Crystal record: CaLaPd4Ge4 (C2/m)

The starting structure is that of CaPd2Ge2 (I4/mmm), with half of the Ca replaced by La in one ordered arrangement.

PBEsol: plane-wave DFT (GPAW), gave the structure
PET-OMat-S: machine-learned potential, relaxed for itself

Computing times, on virtual CPUs of a shared server
Method | k-points | One run
PBEsol (GPAW) | 8×8×4 | 2.7 min on 8 CPUs
PET-OMat-S | n/a | under 1 s on 1 CPU
One run is the wall time to compute the 10-atom cell from scratch, at fixed geometry with those k-points, plus any analysis of its bands, orbitals and charges, which differs between methods.

The density of states is a broadened average over interpolated bands, and can be 20% or more from the value at the Fermi level itself.

The crystal is monoclinic (C2/m). Its primitive cell in JSON:
{"lattice_angstrom": [[-2.1678, 5.4657, 0.0003], [2.1678, 5.4657, 0.0003], [0.0, -3.4434, -7.9318]], "species": ["Ca", "Ge", "Ge", "Ge", "Ge", "Pd", "Pd", "Pd", "Pd", "La"], "fractional": [[0.0, 0.0, 0.5], [0.6323, 0.6323, 0.8236], [0.3804, 0.3804, 0.6866], [0.6196, 0.6196, 0.3134], [0.3677, 0.3677, 0.1764], [0.7503, 0.7503, 0.6228], [0.2481, 0.2481, 0.8584], [0.7519, 0.7519, 0.1416], [0.2497, 0.2497, 0.3772], [0.0, 0.0, 0.0]]}

Property | PBEsol | PET-OMat-S
Formation energy (eV/atom) | −0.813 | −0.780
Volume per atom (Å³) | 18.80 | 19.60
Bulk modulus (GPa) | n/a | 90
Density of states at E_F (states/eV per atom) | 0.55 | n/a

It has no band gap in PBEsol.

At 0 K, PET-OMat-S finds no imaginary vibration in a supercell of 80 atoms.